Orthorhombic InNbTe4 from first principles

This crystal was modelled from BiNbTe4 (Imma; itself made from SnS2 by substitution) by replacing Bi by In.

The geometry is from r2SCAN (VASP, 450 eV cutoff) under symmetry constraints. Values from PBEsol (GPAW) follow a separate relaxation.

Computing times, on virtual CPUs of a shared Intel Xeon server
Method | k-points | One run
r2SCAN (VASP) | 6×6×6 | not given
PBEsol (GPAW) | 6×6×6 | 2.6 min on 8 CPUs
HSE06 (VASP) | 3×3×3 | not given
One run is the wall time to compute the 12-atom cell from scratch, at fixed geometry with those k-points, plus any analysis of its bands, orbitals and charges, which differs between methods.

The density of states is a broadened average over interpolated bands, and can be 20% or more from the value at the Fermi level itself.

Method | Formation energy (eV/atom) | Volume per atom (Å³) | Density of states within 0.4 eV of E_F (states/eV per atom)
r2SCAN | −0.343 | 32.26 | 0.48
PBEsol | −0.226 | 30.11 | 0.56

It has no band gap in r2SCAN, and the states at the Fermi level are mainly Nb d and Te p. The machine-learned potential PET-OMAD-S has no result, as it relaxes the crystal to another structure.

The crystal is orthorhombic (Imma). Its primitive cell in fractional coordinates:
a, b, c = 8.294, 8.294, 8.294 Å; α, β, γ = 126.32°, 117.87°, 86.58°
Nb 0 0.5 0
Nb 0 0 0.5
Te 0.2507 0.7579 0.4928
Te 0.7651 0.7579 0.0072
Te 0.7644 0.7796 0.5152
Te 0.7644 0.2493 0.9848
Te 0.7493 0.2421 0.5072
Te 0.2349 0.2421 0.9928
Te 0.2356 0.2204 0.4848
Te 0.2356 0.7507 0.0152
In 0.5 0.5 0
In 0 0.5 0.5